Relaxed structures: BiSb3Se2Te4

In BiSb3Se2Te4, one Sb atom in 9 (site 3 of 3) was replaced by Ge, Sn or Pb. All runs used one cell of 30 atoms, in which the atoms and the lattice relaxed.

BiSb3Se2Te4 (Cm), relaxed in PBE+D3(BJ) (VASP):
{"group": "Cm", "cell": {"a": 7.322, "b": 4.225, "c": 19.604, "beta": 97.22}, "sites": [["Bi", "2a", 0.2982, 0.5, 0.3963], ["Sb", "2a", 0.2007, 0.5, 0.1009], ["Sb", "2a", 0.2028, 0, 0.6074], ["Sb", "2a", 0.2986, 0, 0.8964], ["Se", "2a", 0.1064, 0.5, 0.8209], ["Se", "2a", 0.3927, 0, 0.1757], ["Te", "2a", 0.0017, 0.5, 0.505], ["Te", "2a", 0.0996, 0, 0.3028], ["Te", "2a", 0.3997, 0.5, 0.6962], ["Te", "2a", 0.4996, 0.5, 0.9984]]}

Ge substituting for Sb (site 3 of 3) in BiSb3Se2Te4 (Cm), 1 in 9, spin-polarized, relaxed in PBE+D3(BJ) (VASP):
30
Lattice="6.2841 -3.6281 -0.0084 6.2787 3.6188 -0.0042 -2.114 1.2205 19.5501" pbc="T T T"
Sb 4.193 -2.421 1.976
Sb 2.096 1.204 1.983
Sb 6.284 1.201 1.979
Se 2.1 -1.213 3.475
Se 6.29 -1.217 3.471
Se 4.193 2.408 3.475
Te -0.019 0.011 5.942
Te 4.169 0.007 5.916
Te 8.357 0.005 5.912
Bi 4.159 -2.401 7.776
Bi 2.096 1.224 7.778
Bi 6.267 1.192 7.774
Te 6.276 -1.255 9.893
Te 2.047 -1.182 9.896
Te 4.22 2.439 9.897
Ge -0.004 0.002 11.869
Sb 4.184 -0.001 11.861
Sb 8.371 -0.004 11.857
Te 4.269 -2.465 13.523
Te 2.013 1.16 13.521
Te 6.28 1.295 13.517
Se 2.074 -1.198 16.014
Se 6.253 -1.186 16.011
Se 4.148 2.425 16.016
Sb -0.024 0.014 17.507
Sb 4.164 0.012 17.507
Sb 8.35 0.007 17.503
Te 4.17 -2.407 19.518
Te 2.071 1.217 19.522
Te 6.26 1.216 19.518

Sn substituting for Sb (site 3 of 3) in BiSb3Se2Te4 (Cm), 1 in 9, spin-polarized, relaxed in PBE+D3(BJ) (VASP):
30
Lattice="6.3173 -3.6473 -0.0055 6.3116 3.6375 -0.0028 -2.1185 1.2231 19.5651" pbc="T T T"
Sb 4.217 -2.435 1.98
Sb 2.106 1.211 1.986
Sb 6.316 1.208 1.983
Se 2.109 -1.218 3.467
Se 6.322 -1.224 3.466
Se 4.215 2.422 3.468
Te -0.016 0.009 5.898
Te 4.193 0.004 5.904
Te 8.405 0.004 5.901
Bi 4.204 -2.427 7.738
Bi 2.089 1.216 7.737
Bi 6.303 1.221 7.734
Te 2.1 -1.213 9.852
Te 6.313 -1.212 9.857
Te 4.201 2.424 9.86
Sn -0.003 0.002 11.84
Sb 4.207 -0.004 11.884
Sb 8.418 -0.004 11.881
Te 4.204 -2.427 13.6
Te 2.117 1.221 13.591
Te 6.313 1.193 13.588
Se 2.082 -1.202 16.068
Se 6.297 -1.213 16.067
Se 4.193 2.438 16.07
Sb 4.195 0.008 17.548
Sb 8.402 0.001 17.545
Sb -0.012 0.007 17.551
Te 6.3 1.215 19.548
Te 4.196 -2.423 19.552
Te 2.092 1.222 19.551

Pb substituting for Sb (site 3 of 3) in BiSb3Se2Te4 (Cm), 1 in 9, spin-polarized, relaxed in PBE+D3(BJ) (VASP):
30
Lattice="6.3271 -3.653 -0.0099 6.3221 3.6443 -0.005 -2.1318 1.2308 19.612" pbc="T T T"
Te 6.315 -3.646 -0.01
Te 4.224 0.005 -0.005
Te 8.43 -0.016 -0.01
Sb 4.22 -2.437 1.988
Sb 2.11 1.215 1.994
Sb 6.324 1.21 1.989
Se 2.115 -1.221 3.469
Se 6.33 -1.222 3.467
Se 4.218 2.427 3.472
Te -0.02 0.012 5.871
Te 4.195 0.009 5.904
Te 8.412 0.007 5.899
Bi 4.219 -2.436 7.729
Bi 2.075 1.215 7.734
Bi 6.308 1.24 7.729
Te 2.142 -1.237 9.826
Te 6.319 -1.169 9.827
Te 4.167 2.409 9.832
Pb -0.003 0.002 11.88
Sb 4.213 -0.003 11.913
Sb 8.431 -0.003 11.908
Te 6.324 1.102 13.647
Te 4.127 -2.383 13.653
Te 2.203 1.27 13.652
Se 2.048 -1.183 16.128
Se 6.292 -1.234 16.124
Se 4.21 2.465 16.129
Sb -0.028 0.016 17.613
Sb 4.188 0.014 17.606
Sb 8.404 0.011 17.601
